Relaxed structures: B6PN5

The amount of C in B6PN5 was varied, by putting it in place of one P atom in cells of 72 and 48 atoms. In each cell the atoms and the lattice relaxed.

C substituting for P in B6PN5 (P31m), 16.7% C, relaxed in PBEsol:
{"group": "R3m", "cell": {"a": 7.935, "c": 26.315}, "sites": [["B", "3a", 0, 0, 0.0474], ["B", "3a", 0, 0, 0.2145], ["B", "3a", 0, 0, 0.3811], ["B", "3a", 0, 0, 0.5479], ["B", "3a", 0, 0, 0.7149], ["B", "3a", 0, 0, 0.8901], ["B", "9b", 0.2069, 0.4139, 0.974], ["B", "9b", 0.2075, 0.415, 0.1411], ["B", "9b", 0.2077, 0.4154, 0.3075], ["B", "9b", 0.2078, 0.4156, 0.8078], ["B", "9b", 0.2084, 0.4168, 0.4755], ["B", "9b", 0.222, 0.4439, 0.6382], ["B", "18c", 0, 0.3322, 0.8902], ["B", "18c", 0.0016, 0.3343, 0.7224], ["C", "3a", 0, 0, 0.9513], ["N", "9b", 0.2172, 0.4344, 0.8677], ["N", "9b", 0.2172, 0.4345, 0.2012], ["N", "9b", 0.2172, 0.4345, 0.0342], ["N", "9b", 0.2175, 0.4349, 0.3676], ["N", "9b", 0.218, 0.4361, 0.536], ["N", "9b", 0.2194, 0.4387, 0.7], ["N", "18c", 0.0003, 0.333, 0.7852], ["N", "18c", 0.0007, 0.3302, 0.9514], ["P", "3a", 0, 0, 0.1172], ["P", "3a", 0, 0, 0.2841], ["P", "3a", 0, 0, 0.4508], ["P", "3a", 0, 0, 0.6175], ["P", "3a", 0, 0, 0.785]]}

C substituting for P in B6PN5 (P31m), 25% C, relaxed in PBEsol:
48
Lattice="-3.9579 -2.2818 -4.3742 -3.9579 2.2818 4.3742 -3.9579 6.838 -4.3704" pbc="T T T"
B -6.596 3.594 -6.648
P -6.596 5.315 -6.016
N -9.247 5.36 -6.02
B -7.91 3.024 -4.378
B -5.283 3.024 -4.378
B -9.234 5.332 -4.407
B -6.597 0.76 -4.158
B -6.597 5.323 -4.178
N -4.007 -0.734 -3.854
N -10.554 6.017 -3.857
N -5.244 1.535 -3.787
N -6.597 3.73 -3.81
N -9.17 3.826 -3.818
N -4.023 3.826 -3.818
N -7.969 6.119 -3.814
N -5.224 6.119 -3.814
B -4.128 -0.662 -2.27
B -2.639 1.315 -2.241
B -7.921 1.512 -2.17
B -5.272 1.512 -2.17
B -6.597 3.585 -2.228
B -9.046 3.869 -2.243
B -4.147 3.869 -2.243
B -8.077 6.202 -2.244
B -5.116 6.202 -2.244
C -6.597 0.763 -1.632
N -3.976 0.756 -1.642
N -7.892 3.014 -1.631
N -5.301 3.014 -1.631
P -2.639 3.038 -1.617
N -9.232 5.319 -1.65
P -6.597 5.327 -1.618
N -3.961 5.319 -1.65
N -7.904 7.642 -1.646
B -6.596 0.764 -0.028
B -3.955 0.773 -0.02
B -1.322 0.773 -0.02
B -7.921 3.035 -0.011
B -5.272 3.035 -0.011
B -7.917 7.613 -0.033
B -6.597 5.317 0.211
N -5.228 1.547 0.521
N -2.639 1.486 0.581
N -6.597 3.732 0.568
N -3.991 3.817 0.587
B -5.107 1.619 2.104
B -2.639 1.522 2.194
N -5.259 3.038 2.733
